Trigonal W2ZrS5Te from first principles

This crystal was built from W2MoS5Te (P3m1; itself made from WS2 by substitution) by replacing Mo by Zr.

The geometry is from r2SCAN+D3(BJ) (our DFT code, 500 eV cutoff) under symmetry constraints. Values from rVV10 (our DFT code) follow a separate relaxation.

Computing times, on virtual CPUs of a shared AMD EPYC server
Method | k-points | One run
r2SCAN+D3(BJ) (our DFT code) | 12×12×2 | 67 s on 1 CPU
r2SCAN+D3(BJ) (VASP) | 12×12×2 | not given
rVV10 (our DFT code) | 12×12×2 | 48 s on 1 CPU
HSE06+D3(BJ) (our DFT code) | 11×11×2 | 88 s on 6 CPUs
One run is the wall time to compute the 9-atom cell from scratch, at fixed geometry with those k-points, plus any analysis of its bands, orbitals and charges, which differs between methods.

The formation energy's elemental references include the S8 molecule. The density of states is a broadened average over interpolated bands, and can be 20% or more from the value at the Fermi level itself.

The crystal is trigonal (P3m1). Its primitive cell in extended XYZ format, in Å:
9
Lattice="3.3518 0 0 -1.6759 2.9028 0 0 0 18.8843" pbc="T T T"
S 0 0 10.835
S 1.676 0.968 17.525
S 1.676 0.968 1.646
S 0 1.935 4.639
S 0 1.935 7.883
Zr 1.676 0.968 6.267
Te 0 0 14.189
W 0 0 0.144
W 0 1.935 12.294

Method | Formation energy (eV/atom) | Volume per atom (Å³) | Density of states at E_F (states/eV per atom)
r2SCAN+D3(BJ) | −0.974 | 20.42 | 0.23
rVV10 | −0.866 | 21.06 | 0.25

It has no band gap in r2SCAN+D3(BJ), and the states at the Fermi level are mainly Zr d and S p. It has none in HSE06+D3(BJ) either. The tight-binding model GFN1-xTB disagrees on the volume per atom, giving 18.63 Å³.